Tetragonal In2CuSn from first principles

The starting structure is that of In (I4/mmm), with 1/4 of the In replaced by Cu and 1/4 of the In replaced by Sn in one ordered arrangement.

The geometry is from PBE (Quantum ESPRESSO, 60 Ry cutoff) under symmetry constraints. Values from the machine-learned potential PET-OMat-S follow a separate relaxation.

Computing times, on virtual CPUs of a shared server
Method | k-points | One run
PBE (Quantum ESPRESSO) | 12×12×5 | 2.3 min on 6 CPUs
r2SCAN (VASP) | 12×12×5 | not given
PET-OMat-S | n/a | under 1 s on 1 CPU
One run is the wall time to compute the 4-atom cell from scratch, at fixed geometry with those k-points, plus any analysis of its bands, orbitals and charges, which differs between methods.

A machine-learned potential finds that this structure, once disturbed, distorts and gains at least 42 meV per atom. The density of states is a broadened average over interpolated bands, and can be 20% or more from the value at the Fermi level itself. The Fermi velocity is from interpolated bands, which at times puts it 10 to 20% too low.

The crystal is tetragonal, P4/mmm (No. 123), with a = 3.230 Å, c = 8.559 Å. Its sites are Cu 1a (0, 0, 0); In 2h (1/2, 1/2, 0.201); Sn 1b (0, 0, 1/2).

Property | PBE | PET-OMat-S
Formation energy (eV/atom) | 0.089 | 0.084
Volume per atom (Å³) | 22.33 | 22.66
Bulk modulus (GPa) | n/a | 50
Density of states at E_F (states/eV per atom) | 0.44 | n/a
Mean Fermi velocity (10⁵ m/s) | 8.0 | n/a

It has no band gap in PBE, and the states at the Fermi level are mainly In p, Sn p and In s.

At 0 K, PET-OMat-S finds it unstable, with imaginary vibration at the zone centre (down to 31i cm⁻¹). In PBE it is unstable against its elements.